Computed properties of Fe2MnNiB4 (Pm)

Fe2MnNiB4 was built from FeNiB2 (Pmc21; itself made from CoB by substitution) by making a 1 + 1 superlattice of Ni and Mn (001) planes (on the ordered crystal's own axes).

How was it computed?
PBEsol: plane-wave DFT (GPAW), gave the structure
SevenNet-0: machine-learned potential, relaxed for itself
r2SCAN: meta-GGA DFT (VASP), at the PBEsol geometry

Computing times, on virtual CPUs of a shared server
Method | k-points | One run
PBEsol (GPAW) | 13×10×8 | 8.1 min on 8 CPUs
r2SCAN (VASP) | 13×10×8 | not given
SevenNet-0 | n/a | under 1 s on 1 CPU
One run is the wall time to compute the 8-atom cell from scratch, at fixed geometry with those k-points, plus any analysis of its bands, orbitals and charges, which differs between methods.

The density of states is a broadened average over interpolated bands, and can be 20% or more from the value at the Fermi level itself. The formation energy's elemental references include antiferromagnetic fcc Mn. The spins were started parallel, and another order may lie lower.

Where are the atoms?
The crystal is monoclinic (Pm). Its primitive cell in fractional coordinates:
a, b, c = 2.96, 3.988, 5.331 Å; α, β, γ = 89.64°, 90°, 90°
B 0 0.3668 0.531
B 0.5 0.132 0.463
B 0.5 0.8666 0.9694
B 0 0.6307 0.037
Fe 0.5 0.628 0.3306
Fe 0.5 0.3719 0.816
Mn 0 0.873 0.6802
Ni 0 0.1311 0.1726

What does the calculation predict?
Property | Method and value
Formation energy (eV/atom) | PBEsol gives −0.429, SevenNet-0 gives −0.380
Spin moment per atom (μB) | PBEsol gives 0.40, r2SCAN gives 0.46
Volume per atom (Å³) | PBEsol gives 7.87, SevenNet-0 gives 8.05
Bulk modulus (GPa) | SevenNet-0 gives 229
Density of states within 0.4 eV of E_F (states/eV per atom) | PBEsol gives 0.58, r2SCAN gives 0.41

It has no band gap in PBEsol, and the states at the Fermi level are mainly Fe d and Mn d.

What is known of its stability?
At 0 K, SevenNet-0 finds no imaginary vibration in a supercell of 64 atoms.